Relaxed structures: Rb3AuI2

In Rb3AuI2, every Rb atom was replaced by Na, K or Cs. Each began in the structure of Rb3AuI2, and the atoms and the lattice relaxed within its symmetry.

Rb3AuI2 (I4/mmm), relaxed in LDA (our DFT code):
{"group": "I4/mmm", "cell": {"a": 4.941, "c": 20.856}, "sites": [["Au", "2b", 0, 0, 0.5], ["I", "4e", 0, 0, 0.1681], ["Rb", "2a", 0, 0, 0], ["Rb", "4e", 0, 0, 0.3388]]}

Rb3AuI2 (I4/mmm), relaxed in r2SCAN+D3(BJ) (our DFT code):
{"group": "I4/mmm", "cell": {"a": 5.098, "c": 21.542}, "sites": [["Au", "2b", 0, 0, 0.5], ["I", "4e", 0, 0, 0.1675], ["Rb", "2a", 0, 0, 0], ["Rb", "4e", 0, 0, 0.338]]}

Rb3AuI2 (I4/mmm), relaxed in r2SCAN-L (VASP):
{"group": "I4/mmm", "cell": {"a": 5.124, "c": 21.678}, "sites": [["Au", "2b", 0, 0, 0.5], ["I", "4e", 0, 0, 0.1671], ["Rb", "2a", 0, 0, 0], ["Rb", "4e", 0, 0, 0.3369]]}

Rb3AuI2 (I4/mmm), relaxed in HISS+SOC (our DFT code):
{"group": "I4/mmm", "cell": {"a": 5.182, "c": 21.944}, "sites": [["Au", "2b", 0, 0, 0.5], ["I", "4e", 0, 0, 0.1667], ["Rb", "2a", 0, 0, 0], ["Rb", "4e", 0, 0, 0.3361]]}

Rb3AuI2 (I4/mmm), relaxed in rev-vdW-DF2 (CP2K):
{"group": "I4/mmm", "cell": {"a": 5.137, "c": 21.732}, "sites": [["Au", "2b", 0, 0, 0.5], ["I", "4e", 0, 0, 0.1675], ["Rb", "2a", 0, 0, 0], ["Rb", "4e", 0, 0, 0.3371]]}

Na3AuI2 (I4/mmm), relaxed in PBEsol (VASP):
{"group": "I4/mmm", "cell": {"a": 4.427, "c": 18.786}, "sites": [["Au", "2b", 0, 0, 0.5], ["I", "4e", 0, 0, 0.1657], ["Na", "2a", 0, 0, 0], ["Na", "4e", 0, 0, 0.3392]]}

Na3AuI2 (I4/mmm), relaxed in LDA (our DFT code):
{"group": "I4/mmm", "cell": {"a": 4.324, "c": 18.335}, "sites": [["Au", "2b", 0, 0, 0.5], ["I", "4e", 0, 0, 0.1657], ["Na", "2a", 0, 0, 0], ["Na", "4e", 0, 0, 0.3397]]}

Na3AuI2 (I4/mmm), relaxed in r2SCAN+D3(BJ) (our DFT code):
{"group": "I4/mmm", "cell": {"a": 4.414, "c": 18.718}, "sites": [["Au", "2b", 0, 0, 0.5], ["I", "4e", 0, 0, 0.1654], ["Na", "2a", 0, 0, 0], ["Na", "4e", 0, 0, 0.3391]]}

Na3AuI2 (I4/mmm), relaxed in HSE06 (our DFT code):
{"group": "I4/mmm", "cell": {"a": 4.504, "c": 19.143}, "sites": [["Au", "2b", 0, 0, 0.5], ["I", "4e", 0, 0, 0.1653], ["Na", "2a", 0, 0, 0], ["Na", "4e", 0, 0, 0.338]]}

Na3AuI2 (I4/mmm), relaxed in HISS+SOC (our DFT code):
{"group": "I4/mmm", "cell": {"a": 4.492, "c": 19.097}, "sites": [["Au", "2b", 0, 0, 0.5], ["I", "4e", 0, 0, 0.1655], ["Na", "2a", 0, 0, 0], ["Na", "4e", 0, 0, 0.3375]]}

K3AuI2 (I4/mmm), relaxed in PBEsol (VASP):
{"group": "I4/mmm", "cell": {"a": 4.886, "c": 20.672}, "sites": [["Au", "2b", 0, 0, 0.5], ["I", "4e", 0, 0, 0.1668], ["K", "2a", 0, 0, 0], ["K", "4e", 0, 0, 0.3375]]}

K3AuI2 (I4/mmm), relaxed in LDA (our DFT code):
{"group": "I4/mmm", "cell": {"a": 4.742, "c": 20.038}, "sites": [["Au", "2b", 0, 0, 0.5], ["I", "4e", 0, 0, 0.1675], ["K", "2a", 0, 0, 0], ["K", "4e", 0, 0, 0.3384]]}

K3AuI2 (I4/mmm), relaxed in r2SCAN+D3(BJ) (our DFT code):
{"group": "I4/mmm", "cell": {"a": 4.881, "c": 20.641}, "sites": [["Au", "2b", 0, 0, 0.5], ["I", "4e", 0, 0, 0.167], ["K", "2a", 0, 0, 0], ["K", "4e", 0, 0, 0.3379]]}

K3AuI2 (I4/mmm), relaxed in r2SCAN-L (VASP):
{"group": "I4/mmm", "cell": {"a": 4.919, "c": 20.828}, "sites": [["Au", "2b", 0, 0, 0.5], ["I", "4e", 0, 0, 0.1667], ["K", "2a", 0, 0, 0], ["K", "4e", 0, 0, 0.3368]]}

K3AuI2 (I4/mmm), relaxed in HSE06 (our DFT code):
{"group": "I4/mmm", "cell": {"a": 4.996, "c": 21.17}, "sites": [["Au", "2b", 0, 0, 0.5], ["I", "4e", 0, 0, 0.1665], ["K", "2a", 0, 0, 0], ["K", "4e", 0, 0, 0.3362]]}

K3AuI2 (I4/mmm), relaxed in HISS+SOC (our DFT code):
{"group": "I4/mmm", "cell": {"a": 4.976, "c": 21.094}, "sites": [["Au", "2b", 0, 0, 0.5], ["I", "4e", 0, 0, 0.1665], ["K", "2a", 0, 0, 0], ["K", "4e", 0, 0, 0.3359]]}

K3AuI2 (I4/mmm), relaxed in rev-vdW-DF2 (CP2K):
{"group": "I4/mmm", "cell": {"a": 4.916, "c": 20.811}, "sites": [["Au", "2b", 0, 0, 0.5], ["I", "4e", 0, 0, 0.1671], ["K", "2a", 0, 0, 0], ["K", "4e", 0, 0, 0.3373]]}

Cs3AuI2 (I4/mmm), relaxed in PBEsol (VASP):
{"group": "I4/mmm", "cell": {"a": 5.318, "c": 22.428}, "sites": [["Au", "2b", 0, 0, 0.5], ["Cs", "2a", 0, 0, 0], ["Cs", "4e", 0, 0, 0.3386], ["I", "4e", 0, 0, 0.1679]]}

Cs3AuI2 (I4/mmm), relaxed in LDA (our DFT code):
{"group": "I4/mmm", "cell": {"a": 5.173, "c": 21.782}, "sites": [["Au", "2b", 0, 0, 0.5], ["Cs", "2a", 0, 0, 0], ["Cs", "4e", 0, 0, 0.3402], ["I", "4e", 0, 0, 0.1691]]}

Cs3AuI2 (I4/mmm), relaxed in r2SCAN+D3(BJ) (our DFT code):
{"group": "I4/mmm", "cell": {"a": 5.363, "c": 22.624}, "sites": [["Au", "2b", 0, 0, 0.5], ["Cs", "2a", 0, 0, 0], ["Cs", "4e", 0, 0, 0.3387], ["I", "4e", 0, 0, 0.168]]}

Cs3AuI2 (I4/mmm), relaxed in r2SCAN-L (VASP):
{"group": "I4/mmm", "cell": {"a": 5.395, "c": 22.802}, "sites": [["Au", "2b", 0, 0, 0.5], ["Cs", "2a", 0, 0, 0], ["Cs", "4e", 0, 0, 0.3374], ["I", "4e", 0, 0, 0.1675]]}

Cs3AuI2 (I4/mmm), relaxed in HISS+SOC (our DFT code):
{"group": "I4/mmm", "cell": {"a": 5.428, "c": 22.951}, "sites": [["Au", "2b", 0, 0, 0.5], ["Cs", "2a", 0, 0, 0], ["Cs", "4e", 0, 0, 0.3367], ["I", "4e", 0, 0, 0.1671]]}

Cs3AuI2 (I4/mmm), relaxed in rev-vdW-DF2 (CP2K):
{"group": "I4/mmm", "cell": {"a": 5.403, "c": 22.833}, "sites": [["Au", "2b", 0, 0, 0.5], ["Cs", "2a", 0, 0, 0], ["Cs", "4e", 0, 0, 0.3377], ["I", "4e", 0, 0, 0.1679]]}

Cs3AuI2 (I4/mmm), held on the lattice of Rb3AuI2, relaxed in r2SCAN (our DFT code):
{"group": "I4/mmm", "cell": {"a": 5.153, "c": 21.78}, "sites": [["Au", "2b", 0, 0, 0.5], ["Cs", "2a", 0, 0, 0], ["Cs", "4e", 0, 0, 0.3405], ["I", "4e", 0, 0, 0.17]]}

Cs3AuI2 (I4/mmm), held on the lattice of Rb3AuI2, relaxed in PBEsol (VASP):
{"group": "I4/mmm", "cell": {"a": 5.086, "c": 21.493}, "sites": [["Au", "2b", 0, 0, 0.5], ["Cs", "2a", 0, 0, 0], ["Cs", "4e", 0, 0, 0.3408], ["I", "4e", 0, 0, 0.1703]]}

Cs3AuI2 (I4/mmm), held on the lattice of Rb3AuI2, relaxed in LDA (our DFT code):
{"group": "I4/mmm", "cell": {"a": 4.941, "c": 20.855}, "sites": [["Au", "2b", 0, 0, 0.5], ["Cs", "2a", 0, 0, 0], ["Cs", "4e", 0, 0, 0.3429], ["I", "4e", 0, 0, 0.1724]]}

Cs3AuI2 (I4/mmm), held on the lattice of Rb3AuI2, relaxed in r2SCAN+D3(BJ) (our DFT code):
{"group": "I4/mmm", "cell": {"a": 5.098, "c": 21.543}, "sites": [["Au", "2b", 0, 0, 0.5], ["Cs", "2a", 0, 0, 0], ["Cs", "4e", 0, 0, 0.3411], ["I", "4e", 0, 0, 0.1707]]}

Cs3AuI2 (I4/mmm), held on the lattice of Rb3AuI2, relaxed in r2SCAN-L (VASP):
{"group": "I4/mmm", "cell": {"a": 5.124, "c": 21.675}, "sites": [["Au", "2b", 0, 0, 0.5], ["Cs", "2a", 0, 0, 0], ["Cs", "4e", 0, 0, 0.3395], ["I", "4e", 0, 0, 0.1696]]}

Cs3AuI2 (I4/mmm), held on the lattice of Rb3AuI2, relaxed in HSE06 (our DFT code):
{"group": "I4/mmm", "cell": {"a": 5.21, "c": 22.059}, "sites": [["Au", "2b", 0, 0, 0.5], ["Cs", "2a", 0, 0, 0], ["Cs", "4e", 0, 0, 0.3384], ["I", "4e", 0, 0, 0.1686]]}

Cs3AuI2 (I4/mmm), held on the lattice of Rb3AuI2, relaxed in HISS+SOC (our DFT code):
{"group": "I4/mmm", "cell": {"a": 5.182, "c": 21.945}, "sites": [["Au", "2b", 0, 0, 0.5], ["Cs", "2a", 0, 0, 0], ["Cs", "4e", 0, 0, 0.3386], ["I", "4e", 0, 0, 0.1688]]}

Cs3AuI2 (I4/mmm), held on the lattice of Rb3AuI2, relaxed in rev-vdW-DF2 (CP2K):
{"group": "I4/mmm", "cell": {"a": 5.138, "c": 21.731}, "sites": [["Au", "2b", 0, 0, 0.5], ["Cs", "2a", 0, 0, 0], ["Cs", "4e", 0, 0, 0.34], ["I", "4e", 0, 0, 0.1702]]}
